Relaxed structures: Pb3ZrNb2O9

Biaxial strain was applied to Pb3ZrNb2O9 in the (001) plane. Positive strain is tensile. The atoms and the rest of the lattice relaxed, so that the only stress is the imposed one.

Pb3ZrNb2O9 (Cmmm), +0.8% biaxial strain in the (001) plane, relaxed in r2SCAN:
{"group": "Cmmm", "cell": {"a": 5.854, "b": 17.442, "c": 4.071}, "sites": [["Nb", "4j", 0, 0.1698, 0.5], ["O", "2b", 0, 0.5, 0], ["O", "4f", 0.25, 0.25, 0.5], ["O", "4i", 0, 0.1687, 0], ["O", "8q", 0.2462, 0.0863, 0.5], ["Pb", "2a", 0, 0, 0], ["Pb", "4i", 0, 0.3355, 0], ["Zr", "2c", 0, 0.5, 0.5]]}

Pb3ZrNb2O9 (Cmmm), +0.8% biaxial strain in the (001) plane, relaxed in PBEsol:
{"group": "Cmmm", "cell": {"a": 5.828, "b": 17.355, "c": 4.053}, "sites": [["Nb", "4j", 0, 0.1699, 0.5], ["O", "2b", 0, 0.5, 0], ["O", "4f", 0.25, 0.25, 0.5], ["O", "4i", 0, 0.1688, 0], ["O", "8q", 0.246, 0.0864, 0.5], ["Pb", "2a", 0, 0, 0], ["Pb", "4i", 0, 0.3359, 0], ["Zr", "2c", 0, 0.5, 0.5]]}

Pb3ZrNb2O9 (Cmmm), +1.6% biaxial strain in the (001) plane, relaxed in r2SCAN:
{"group": "Cmmm", "cell": {"a": 5.9, "b": 17.58, "c": 4.052}, "sites": [["Nb", "4j", 0, 0.1701, 0.5], ["O", "2b", 0, 0.5, 0], ["O", "4f", 0.25, 0.25, 0.5], ["O", "4i", 0, 0.1689, 0], ["O", "8q", 0.2463, 0.0864, 0.5], ["Pb", "2a", 0, 0, 0], ["Pb", "4i", 0, 0.3357, 0], ["Zr", "2c", 0, 0.5, 0.5]]}

Pb3ZrNb2O9 (Cmmm), +1.6% biaxial strain in the (001) plane, relaxed in PBEsol:
{"group": "Cmmm", "cell": {"a": 5.875, "b": 17.493, "c": 4.034}, "sites": [["Nb", "4j", 0, 0.1701, 0.5], ["O", "2b", 0, 0.5, 0], ["O", "4f", 0.25, 0.25, 0.5], ["O", "4i", 0, 0.1688, 0], ["O", "8q", 0.2462, 0.0865, 0.5], ["Pb", "2a", 0, 0, 0], ["Pb", "4i", 0, 0.3362, 0], ["Zr", "2c", 0, 0.5, 0.5]]}

Pb3ZrNb2O9 (Cmmm), +2.4% biaxial strain in the (001) plane, relaxed in r2SCAN:
{"group": "Cmmm", "cell": {"a": 5.947, "b": 17.719, "c": 4.033}, "sites": [["Nb", "4j", 0, 0.1704, 0.5], ["O", "2b", 0, 0.5, 0], ["O", "4f", 0.25, 0.25, 0.5], ["O", "4i", 0, 0.1691, 0], ["O", "8q", 0.2465, 0.0865, 0.5], ["Pb", "2a", 0, 0, 0], ["Pb", "4i", 0, 0.3361, 0], ["Zr", "2c", 0, 0.5, 0.5]]}

Pb3ZrNb2O9 (Cmmm), +2.4% biaxial strain in the (001) plane, relaxed in PBEsol:
{"group": "Cmmm", "cell": {"a": 5.921, "b": 17.63, "c": 4.016}, "sites": [["Nb", "4j", 0, 0.1703, 0.5], ["O", "2b", 0, 0.5, 0], ["O", "4f", 0.25, 0.25, 0.5], ["O", "4i", 0, 0.1691, 0], ["O", "8q", 0.2462, 0.0867, 0.5], ["Pb", "2a", 0, 0, 0], ["Pb", "4i", 0, 0.3365, 0], ["Zr", "2c", 0, 0.5, 0.5]]}

Pb3ZrNb2O9 (Cmmm), +2.4% biaxial strain in the (001) plane, other dimensions held, relaxed in r2SCAN:
{"group": "Cmmm", "cell": {"a": 5.947, "b": 17.719, "c": 4.092}, "sites": [["Nb", "4j", 0, 0.1702, 0.5], ["O", "2b", 0, 0.5, 0], ["O", "4f", 0.25, 0.25, 0.5], ["O", "4i", 0, 0.1691, 0], ["O", "8q", 0.2463, 0.0865, 0.5], ["Pb", "2a", 0, 0, 0], ["Pb", "4i", 0, 0.3359, 0], ["Zr", "2c", 0, 0.5, 0.5]]}

Pb3ZrNb2O9 (Cmmm), +2.4% biaxial strain in the (001) plane, other dimensions held, relaxed in PBEsol:
{"group": "Cmmm", "cell": {"a": 5.921, "b": 17.63, "c": 4.073}, "sites": [["Nb", "4j", 0, 0.1702, 0.5], ["O", "2b", 0, 0.5, 0], ["O", "4f", 0.25, 0.25, 0.5], ["O", "4i", 0, 0.1691, 0], ["O", "8q", 0.2461, 0.0867, 0.5], ["Pb", "2a", 0, 0, 0], ["Pb", "4i", 0, 0.3363, 0], ["Zr", "2c", 0, 0.5, 0.5]]}
